Crystal record: Co6Ga2Al (C2/m)

Co6Ga2Al was modelled from Fe6Ga2Al (C2/m) by replacing Fe by Co.

The geometry is from r2SCAN (our DFT code, 500 eV cutoff) under symmetry constraints. Single-point runs followed with the hybrid HSE06 (our DFT code). Values from PBEsol (our DFT code) follow a separate relaxation.

Computing times, on virtual CPUs of a shared Intel Xeon server
Method | k-points | One run
r2SCAN (our DFT code) | 8×8×8 | 3.2 min on 2 CPUs
r2SCAN (GPAW) | 8×8×8 | not given
PBEsol (our DFT code) | 8×8×8 | 2 min on 2 CPUs
HSE06 (our DFT code) | 8×8×8 | 3.3 min on 16 CPUs
HSEsol (our DFT code) | 8×8×8 | 2.8 min on 16 CPUs
PBEsol+DMFT (w2dynamics) | 10×8×8 | not given
One run is the wall time to compute the 9-atom cell from scratch, at fixed geometry with those k-points, plus any analysis of its bands, orbitals and charges, which differs between methods. DMFT's k-points and times are for primitive cells, which can have fewer atoms, and one run covers its bands and all the iterations of its loop.

A machine-learned potential finds that this structure, once disturbed, distorts and gains at least 32 meV per atom. r2SCAN tends to overstate a metal's moments. HSE06 tends to make a metal's bands too wide and its moments too large, so a GGA is often nearer to measurement. The density of states is a broadened average over interpolated bands, and can be 20% or more from the value at the Fermi level itself. Bulk Co6Ga2Al was computed with parallel spins. At its relaxed geometry under PBEsol, one antiparallel start ends about 25 meV per magnetic atom higher, and no other order was tried. That test may not hold for r2SCAN, which finds much larger moments.

{"space_group": "C2/m (No. 12)", "abc_angstrom": [4.522, 12.606, 4.17], "angles": [90, 116.54, 90], "sites": [["Al", "2c", 0, 0, 0.5], ["Co", "4i", 0.3493, 0, 0.1725], ["Co", "8j", 0.1571, 0.3337, 0.3323], ["Ga", "4g", 0, 0.1589, 0]]}

Formation energy (eV/atom): r2SCAN gives −0.114, PBEsol gives −0.130
Spin moment per atom (μB): r2SCAN gives 1.06, HSE06 gives 1.10, PBEsol gives 0.83
Volume per atom (Å³): r2SCAN gives 11.81, PBEsol gives 11.38
Density of states at E_F (states/eV per atom): r2SCAN gives 0.62, HSE06 gives 0.23, PBEsol gives 1.09

It has no band gap in r2SCAN, and the states at the Fermi level are mainly Co d. It has none in HSE06 or HSEsol either. Dynamical mean-field theory (PBEsol+DMFT in w2dynamics; U = 7.3 eV and J = 0.88 eV on Co d) describes the paramagnet at 600 K. Such results depend on U and J. The paramagnet is a Fermi liquid. It has a mass enhancement of 2.3 and unscreened d moments of up to 0.8 μB.

At 0 K, the machine-learned potential MACE-MPA-0 finds it unstable against strain.